Relaxed structures: YTaBr2Cl6

A uniaxial stress strained YTaBr2Cl6 along [001]. Positive strain is tensile. Indices refer to the conventional cell of the ordered crystal (P1). The atoms and the rest of the lattice relaxed, so that the only stress is the imposed one.

YTaBr2Cl6 (P1), -0.5% uniaxial strain along [001], relaxed in PBE+D3(BJ) (VASP):
10
Lattice="0.1374 0.2326 -6.3354 -7.4972 -0.0013 -0.0012 0.0342 6.0944 1.8265" pbc="T T T"
Cl -6.308 1.897 -4.509
Cl -2.943 1.859 -4.511
Cl -4.492 4.588 -3.437
Br -0.7 4.999 -3.111
Y -2.312 3.141 -2.237
Cl -0.882 1.361 -1.355
Br -4.713 1.65 -1.179
Cl -3.036 4.434 0.003
Cl -6.392 4.527 0.04
Ta -4.918 3.057 0.913

YTaBr2Cl6 (P1), +0.5% uniaxial strain along [001], relaxed in PBE+D3(BJ) (VASP):
10
Lattice="0.1388 0.2387 -6.3179 -7.5725 -0.0014 -0.0012 0.0346 6.0736 1.8149" pbc="T T T"
Cl -6.354 1.892 -4.499
Cl -2.987 1.853 -4.502
Cl -4.533 4.581 -3.426
Br -0.716 4.981 -3.111
Y -2.337 3.133 -2.233
Cl -0.898 1.362 -1.348
Br -4.754 1.644 -1.185
Cl -3.08 4.425 0
Cl -6.44 4.516 0.034
Ta -4.965 3.047 0.908

YTaBr2Cl6 (P1), +1% uniaxial strain along [001], relaxed in PBE+D3(BJ) (VASP):
10
Lattice="0.1396 0.2418 -6.3096 -7.6102 -0.0013 -0.0011 0.0347 6.064 1.8091" pbc="T T T"
Cl -6.377 1.891 -4.495
Cl -3.009 1.85 -4.497
Cl -4.553 4.579 -3.42
Br -0.725 4.973 -3.111
Y -2.35 3.13 -2.232
Cl -0.907 1.363 -1.345
Br -4.774 1.641 -1.188
Cl -3.102 4.421 -0.001
Cl -6.464 4.511 0.031
Ta -4.988 3.043 0.905

YTaBr2Cl6 (P1), +1% uniaxial strain along [001], other dimensions held, relaxed in PBE+D3(BJ) (VASP):
10
Lattice="0.1401 0.2283 -6.328 -7.6102 -0.0007 -0.0004 0.034 6.0841 1.8281" pbc="T T T"
Cl -6.375 1.887 -4.504
Cl -3.007 1.851 -4.5
Cl -4.552 4.579 -3.43
Br -0.726 4.977 -3.107
Y -2.354 3.134 -2.231
Cl -0.91 1.365 -1.348
Br -4.776 1.648 -1.178
Cl -3.101 4.428 0.002
Cl -6.463 4.523 0.043
Ta -4.987 3.053 0.915
